Relaxed structures: TiTa2Nb6

Films of TiTa2Nb6 with (001) faces were cut to different thicknesses. Each has the bulk's composition, and bare surfaces. Indices refer to the conventional cell of the ordered crystal (C2/m). The in-plane lattice was held at the bulk's, and all atoms relaxed.

TiTa2Nb6 (C2/m), relaxed in PBEsol:
{"group": "C2/m", "cell": {"a": 13.487, "b": 4.627, "c": 5.393, "beta": 111.29}, "sites": [["Nb", "4i", 0.0536, 0.5, 0.7763], ["Nb", "4i", 0.1631, 0.5, 0.3282], ["Nb", "4i", 0.226, 0, 0.1225], ["Ta", "4i", 0.1118, 0, 0.5669], ["Ti", "2a", 0, 0, 0]]}

The (001) surface of TiTa2Nb6 (C2/m), 5.0 Å film, relaxed in r2SCAN:
9
Lattice="4.6652 0 0 -2.3326 6.8285 0 0 0 17.3526" pbc="T T F"
Ta 0 0.504 6.736
Nb 0 3.238 7.119
Nb 0 6.104 7.722
Nb 2.333 2.018 8.055
Ti 2.333 4.846 8.676
Nb 0 0.845 9.297
Nb 0 3.588 9.631
Nb 0 6.454 10.234
Ta 2.333 2.359 10.617

The (001) surface of TiTa2Nb6 (C2/m), 5.0 Å film, relaxed in PBEsol:
9
Lattice="4.6271 0 0 -2.3135 6.7435 0 0 0 17.3526" pbc="T T F"
Ta 0 0.49 6.738
Nb 0 3.2 7.13
Nb 0 6.022 7.707
Nb 2.314 1.99 8.064
Ti 2.314 4.785 8.676
Nb 0 0.838 9.289
Nb 0 3.549 9.645
Nb 0 6.371 10.223
Ta 2.314 2.337 10.615

The (001) surface of TiTa2Nb6 (C2/m), 10.0 Å film, relaxed in r2SCAN:
18
Lattice="4.6652 0 0 -2.3326 6.8285 0 0 0 22.3774" pbc="T T F"
Ta 0 0.602 6.751
Nb 0 3.326 7.131
Nb 0 6.153 7.582
Nb 2.333 2.032 8.08
Ti 2.333 4.919 8.564
Nb 0 0.923 9.322
Nb 0 3.691 9.798
Nb 0 6.44 10.334
Ta 2.333 2.466 10.923
Ta 2.333 5.243 11.455
Nb 0 1.269 12.043
Nb 0 4.018 12.58
Nb 0 6.786 13.056
Ti 2.333 2.79 13.813
Nb 2.333 5.677 14.297
Nb 0 1.556 14.795
Nb 0 4.383 15.247
Ta 2.333 0.279 15.626

The (001) surface of TiTa2Nb6 (C2/m), 10.0 Å film, relaxed in PBEsol:
18
Lattice="4.6271 0 0 -2.3135 6.7435 0 0 0 22.3774" pbc="T T F"
Ta 0 0.584 6.771
Nb 0 3.289 7.16
Nb 0 6.077 7.609
Nb 2.314 2.019 8.106
Ti 2.314 4.861 8.584
Nb 0 0.913 9.325
Nb 0 3.647 9.802
Nb 0 6.364 10.339
Ta 2.314 2.434 10.922
Ta 2.314 5.179 11.456
Nb 0 1.249 12.038
Nb 0 3.966 12.575
Nb 0 6.7 13.052
Ti 2.314 2.752 13.794
Nb 2.314 5.594 14.271
Nb 0 1.536 14.768
Nb 0 4.324 15.217
Ta 2.314 0.285 15.607

The (001) surface of TiTa2Nb6 (C2/m), 15.1 Å film, relaxed in r2SCAN:
27
Lattice="4.6652 0 0 -2.3326 6.8285 0 0 0 27.4022" pbc="T T F"
Ta 0 0.599 6.734
Nb 0 3.326 7.121
Nb 0 6.158 7.571
Nb 2.333 2.036 8.047
Ti 2.333 4.924 8.568
Nb 0 0.922 9.3
Nb 0 3.702 9.749
Nb 0 6.46 10.31
Ta 2.333 2.491 10.866
Ta 2.333 5.275 11.47
Nb 0 1.296 12.034
Nb 0 4.027 12.511
Nb 2.333 0.012 13.068
Ti 2.333 2.863 13.701
Nb 2.333 5.714 14.334
Nb 0 1.699 14.891
Nb 0 4.431 15.368
Ta 2.333 0.451 15.932
Ta 2.333 3.235 16.536
Nb 2.333 6.094 17.092
Nb 0 2.024 17.653
Nb 0 4.804 18.103
Ti 2.333 0.802 18.834
Nb 2.333 3.69 19.355
Nb 2.333 6.397 19.831
Nb 0 2.401 20.281
Ta 0 5.127 20.668

The (001) surface of TiTa2Nb6 (C2/m), 15.1 Å film, relaxed in PBEsol:
27
Lattice="4.6271 0 0 -2.3135 6.7435 0 0 0 27.4022" pbc="T T F"
Ta 0 0.561 6.774
Nb 0 3.269 7.175
Nb 0 6.073 7.62
Nb 2.314 2.007 8.097
Ti 2.314 4.856 8.606
Nb 0 0.899 9.33
Nb 0 3.648 9.781
Nb 0 6.374 10.344
Ta 2.314 2.452 10.887
Ta 2.314 5.207 11.476
Nb 0 1.269 12.056
Nb 0 3.981 12.532
Nb 2.314 0.018 13.095
Ti 2.314 2.827 13.701
Nb 2.314 5.637 14.308
Nb 0 1.674 14.87
Nb 0 4.385 15.346
Ta 2.314 0.448 15.926
Ta 2.314 3.203 16.515
Nb 2.314 6.024 17.058
Nb 0 2.007 17.621
Nb 0 4.756 18.072
Ti 2.314 0.799 18.797
Nb 2.314 3.648 19.305
Nb 2.314 6.325 19.782
Nb 0 2.386 20.227
Ta 0 5.094 20.628

The (001) surface of TiTa2Nb6 (C2/m), 20.1 Å film, relaxed in r2SCAN:
36
Lattice="4.6652 0 0 -2.3326 6.8285 0 0 0 32.4269" pbc="T T F"
Ta 0 0.596 6.712
Nb 0 3.325 7.103
Nb 0 6.156 7.558
Nb 2.333 2.036 8.028
Ti 2.333 4.921 8.553
Nb 0 0.922 9.275
Nb 0 3.695 9.723
Nb 0 6.46 10.291
Ta 2.333 2.496 10.842
Ta 2.333 5.277 11.463
Nb 0 1.3 12.016
Nb 0 4.032 12.499
Nb 2.333 0.011 13.046
Ti 2.333 2.851 13.687
Nb 2.333 5.7 14.298
Nb 0 1.701 14.839
Nb 0 4.447 15.339
Ta 2.333 0.48 15.891
Ta 2.333 3.264 16.536
Nb 2.333 6.125 17.088
Nb 0 2.042 17.588
Nb 0 4.872 18.129
Ti 2.333 0.893 18.74
Nb 2.333 3.733 19.381
Nb 2.333 6.541 19.928
Nb 0 2.443 20.411
Ta 0 5.295 20.964
Ta 2.333 1.248 21.585
Nb 2.333 4.112 22.136
Nb 0 0.049 22.704
Nb 0 2.821 23.152
Ti 0 5.651 23.874
Nb 2.333 1.708 24.399
Nb 2.333 4.416 24.869
Nb 0 0.418 25.324
Ta 0 3.148 25.715

The (001) surface of TiTa2Nb6 (C2/m), 20.1 Å film, relaxed in PBEsol:
36
Lattice="4.6271 0 0 -2.3135 6.7435 0 0 0 32.4269" pbc="T T F"
Ta 0 0.554 6.773
Nb 0 3.264 7.172
Nb 0 6.062 7.625
Nb 2.314 2.002 8.094
Ti 2.314 4.847 8.606
Nb 0 0.896 9.325
Nb 0 3.641 9.775
Nb 0 6.372 10.343
Ta 2.314 2.454 10.879
Ta 2.314 5.205 11.492
Nb 0 1.272 12.055
Nb 0 3.983 12.541
Nb 2.314 0.01 13.09
Ti 2.314 2.815 13.701
Nb 2.314 5.623 14.303
Nb 0 1.672 14.843
Nb 0 4.394 15.35
Ta 2.314 0.469 15.902
Ta 2.314 3.228 16.524
Nb 2.314 6.046 17.077
Nb 0 2.025 17.584
Nb 0 4.818 18.124
Ti 2.314 0.882 18.726
Nb 2.314 3.687 19.337
Nb 2.314 6.458 19.886
Nb 0 2.424 20.372
Ta 0 5.235 20.935
Ta 2.314 1.243 21.548
Nb 2.314 4.069 22.084
Nb 0 0.056 22.652
Nb 0 2.801 23.101
Ti 0 5.593 23.821
Nb 2.314 1.695 24.332
Nb 2.314 4.378 24.802
Nb 0 0.433 25.255
Ta 0 3.143 25.654
